Relaxed structures: SiO2

Shear strain was applied to SiO2 between [110] and [001]. The strain is the decrease of the right angle between them, in hundredths of a radian. Only the atoms relaxed in the strained cells.

SiO2 (I-42d), relaxed in WC (Quantum ESPRESSO):
{"group": "I-42d", "cell": {"a": 4.998, "c": 7.351}, "sites": [["O", "8d", 0.0956, 0.75, 0.125], ["Si", "4a", 0, 0, 0]]}

SiO2 (I-42d), relaxed in MS-B86bl (VASP):
{"group": "I-42d", "cell": {"a": 5.075, "c": 7.386}, "sites": [["O", "8d", 0.0801, 0.75, 0.125], ["Si", "4a", 0, 0, 0]]}

SiO2 (I-42d), relaxed in MS2 (VASP):
{"group": "I-42d", "cell": {"a": 4.99, "c": 7.32}, "sites": [["O", "8d", 0.0905, 0.75, 0.125], ["Si", "4a", 0, 0, 0]]}

SiO2 (I-42d), +1.2% shear strain between [110] and [001], relaxed in r2SCAN (VASP):
{"group": "Cc", "cell": {"a": 7.018, "b": 7.018, "c": 5.042, "beta": 133.41}, "sites": [["O", "4a", 0.0809, 0.2944, 0.2569], ["O", "4a", 0.4191, 0.4494, 0.2431], ["Si", "4a", 0.375, 0.3746, 0.5]]}

SiO2 (I-42d), +1.2% shear strain between [110] and [001], relaxed in PBEsol (VASP):
{"group": "Cc", "cell": {"a": 7.074, "b": 7.074, "c": 5.071, "beta": 133.54}, "sites": [["O", "4a", 0.0821, 0.2933, 0.2572], ["O", "4a", 0.418, 0.4502, 0.2428], ["Si", "4a", 0.375, 0.3746, 0.5]]}

SiO2 (I-42d), +1.2% shear strain between [110] and [001], relaxed in MS-B86bl (VASP):
{"group": "Cc", "cell": {"a": 7.178, "b": 7.178, "c": 5.118, "beta": 133.83}, "sites": [["O", "4a", 0.089, 0.2863, 0.2577], ["O", "4a", 0.4111, 0.4566, 0.2423], ["Si", "4a", 0.375, 0.3746, 0.5]]}

SiO2 (I-42d), +1.2% shear strain between [110] and [001], relaxed in MS2 (VASP):
{"group": "Cc", "cell": {"a": 7.057, "b": 7.057, "c": 5.053, "beta": 133.6}, "sites": [["O", "4a", 0.0835, 0.2919, 0.2572], ["O", "4a", 0.4166, 0.4516, 0.2428], ["Si", "4a", 0.375, 0.3746, 0.5]]}

SiO2 (I-42d), +2.4% shear strain between [110] and [001], relaxed in r2SCAN (VASP):
{"group": "Cc", "cell": {"a": 7.018, "b": 7.018, "c": 5.011, "beta": 133.06}, "sites": [["O", "4a", 0.0846, 0.2909, 0.2637], ["O", "4a", 0.4154, 0.4467, 0.2362], ["Si", "4a", 0.3749, 0.3742, 0.5001]]}

SiO2 (I-42d), +2.4% shear strain between [110] and [001], relaxed in PBEsol (VASP):
{"group": "Cc", "cell": {"a": 7.075, "b": 7.074, "c": 5.04, "beta": 133.18}, "sites": [["O", "4a", 0.0858, 0.2898, 0.2641], ["O", "4a", 0.4143, 0.4475, 0.2358], ["Si", "4a", 0.3749, 0.3742, 0.5001]]}

SiO2 (I-42d), +2.4% shear strain between [110] and [001], relaxed in MS-B86bl (VASP):
{"group": "Cc", "cell": {"a": 7.178, "b": 7.178, "c": 5.088, "beta": 133.48}, "sites": [["O", "4a", 0.0931, 0.2823, 0.2651], ["O", "4a", 0.4069, 0.4537, 0.2348], ["Si", "4a", 0.3749, 0.3741, 0.5001]]}

SiO2 (I-42d), +2.4% shear strain between [110] and [001], relaxed in MS2 (VASP):
{"group": "Cc", "cell": {"a": 7.057, "b": 7.057, "c": 5.023, "beta": 133.24}, "sites": [["O", "4a", 0.0873, 0.2883, 0.2642], ["O", "4a", 0.4128, 0.4488, 0.2358], ["Si", "4a", 0.3749, 0.3742, 0.5001]]}

SiO2 (I-42d), +3.6% shear strain between [110] and [001], relaxed in r2SCAN (VASP):
{"group": "Cc", "cell": {"a": 7.019, "b": 7.018, "c": 4.981, "beta": 132.7}, "sites": [["O", "4a", 0.0884, 0.2873, 0.2704], ["O", "4a", 0.4117, 0.4441, 0.2295], ["Si", "4a", 0.3749, 0.3737, 0.5002]]}

SiO2 (I-42d), +3.6% shear strain between [110] and [001], relaxed in PBEsol (VASP):
{"group": "Cc", "cell": {"a": 7.075, "b": 7.074, "c": 5.01, "beta": 132.82}, "sites": [["O", "4a", 0.0899, 0.2857, 0.2714], ["O", "4a", 0.4101, 0.4447, 0.2284], ["Si", "4a", 0.3749, 0.3738, 0.5002]]}

SiO2 (I-42d), +3.6% shear strain between [110] and [001], relaxed in WC (Quantum ESPRESSO):
{"group": "Cc", "cell": {"a": 7.069, "b": 7.068, "c": 5.007, "beta": 132.8}, "sites": [["O", "4a", 0.0885, 0.2872, 0.271], ["O", "4a", 0.4115, 0.4438, 0.2288], ["Si", "4a", 0.3749, 0.3738, 0.5002]]}

SiO2 (I-42d), +3.6% shear strain between [110] and [001], relaxed in MS-B86bl (VASP):
{"group": "Cc", "cell": {"a": 7.179, "b": 7.178, "c": 5.057, "beta": 133.12}, "sites": [["O", "4a", 0.0978, 0.2777, 0.273], ["O", "4a", 0.4022, 0.4508, 0.2268], ["Si", "4a", 0.3749, 0.3737, 0.5002]]}

SiO2 (I-42d), +3.6% shear strain between [110] and [001], relaxed in MS2 (VASP):
{"group": "Cc", "cell": {"a": 7.058, "b": 7.057, "c": 4.992, "beta": 132.88}, "sites": [["O", "4a", 0.0916, 0.284, 0.2717], ["O", "4a", 0.4084, 0.4461, 0.2281], ["Si", "4a", 0.3749, 0.3737, 0.5002]]}
